Cs2RbIrCl6 (Fm-3m)

Cs2RbIrCl6 was built from Cs2TlIrCl6 (Fm-3m) by replacing Tl by Rb.

How was it computed?
Structure relaxed by HSE06 in the program VASP. Also run on that structure: MS2 (GPAW). Relaxed separately: r2SCAN (VASP) and the machine-learned potential MACE-MPA-0.

Computing times, on virtual CPUs of a shared Intel Xeon server
Method | k-points | One run
HSE06 (VASP) | 4×4×4 | not given
r2SCAN (VASP) | 4×4×4 | not given
MS2 (GPAW) | 4×4×4 | 7.5 min on 2 CPUs
HSE12 (VASP) | 2×2×2 | not given
MACE-MPA-0 | n/a | under 1 s on 1 CPU
One run is the wall time to compute the 10-atom cell from scratch, at fixed geometry with those k-points, plus any analysis of its bands, orbitals and charges, which differs between methods.

Spin-orbit coupling is left out of the properties listed below, though the crystal holds Ir.

Where are the atoms?
data_Cs2RbIrCl6
_symmetry_space_group_name_H-M 'Fm-3m'
_symmetry_Int_Tables_number 225
_cell_length_a 10.918
_cell_length_b 10.918
_cell_length_c 10.918
_cell_angle_alpha 90
_cell_angle_beta 90
_cell_angle_gamma 90
loop_
_atom_site_label
_atom_site_fract_x
_atom_site_fract_y
_atom_site_fract_z
Cl1 0 0 0.2845
Cs1 0.25 0.25 0.25
Ir1 0 0 0.5
Rb1 0 0 0

Rb has 6 Cl at 3.11 Å; Ir has 6 Cl at 2.35 Å.

What does the calculation predict?
Band gap (eV): HSE06 gives 3.63, r2SCAN gives 2.40, MS2 gives 2.44
Formation energy (eV/atom): HSE06 gives −1.563, r2SCAN gives −1.671, MACE-MPA-0 gives −1.530
Volume per atom (Å³): HSE06 gives 32.54, r2SCAN gives 31.84, MACE-MPA-0 gives 33.42
Bulk modulus (GPa): MACE-MPA-0 gives 16
Harmonic-mean electron mass (m_e): r2SCAN gives 0.816
Harmonic-mean hole mass (m_e): r2SCAN gives 3.61

In HSE06 the gap is direct; the valence edge is mainly Ir d; the conduction edge is mainly Ir d.

What is known of its stability?
At 0 K, PBEsol in the program VASP finds a vibration that is very soft or unstable, though r2SCAN finds no imaginary vibration at the zone centre.